Computed properties of HfNF (P-1)

The starting structure is that of ZrO2 (P2_1/c), with O replaced by equal parts of N and F and Zr replaced by Hf in one ordered arrangement.

How was it computed?
PBE: plane-wave DFT (GPAW), gave the structure
HSE06@PBE: hybrid DFT (GPAW), at the PBE geometry
PET-MAD-S 1.6: machine-learned potential, relaxed for itself

Computing times, on virtual CPUs of a shared server
Method | k-points | One run
PBE (GPAW) | 5×5×5 | 8.4 min on 8 CPUs
HSE06@PBE (GPAW) | 3×3×3 | 7 min on 4 CPUs
PET-MAD-S 1.6 | n/a | under 1 s on 1 CPU
One run is the wall time to compute the 12-atom cell from scratch, at fixed geometry with those k-points, plus any analysis of its bands, orbitals and charges, which differs between methods.

The HSE06@PBE k-mesh misses a band edge, which was reached by a step of 0.23 eV along the PBE bands.

Where are the atoms?
{"space_group": "P-1 (No. 2)", "abc_angstrom": [5.585, 5.62, 5.802], "angles": [111.54, 97.33, 95.64], "sites": [["N", "2i", 0.6386, 0.3265, 0.0375], ["N", "2i", 0.2331, 0.4649, 0.4384], ["F", "2i", 0.075, 0.1598, 0.9194], ["F", "2i", 0.7116, 0.0159, 0.4468], ["Hf", "2i", 0.8916, 0.2344, 0.2539], ["Hf", "2i", 0.5012, 0.6216, 0.2877]]}

What does the calculation predict?
Band gap (eV): PBE gives 2.90, HSE06@PBE gives 4.19
Formation energy (eV/atom): PBE gives −2.409, PET-MAD-S 1.6 gives −2.744
Volume per atom (Å³): PBE gives 13.83, PET-MAD-S 1.6 gives 13.52
Bulk modulus (GPa): PET-MAD-S 1.6 gives 115
Harmonic-mean electron mass (m_e): PBE gives 1.073
Harmonic-mean hole mass (m_e): PBE gives 1.70

In PBE the gap is indirect; the valence edge is mainly N p; the conduction edge is mainly Hf d.

What is known of its stability?
At 0 K, PBE in the program VASP finds no imaginary vibration at the zone centre.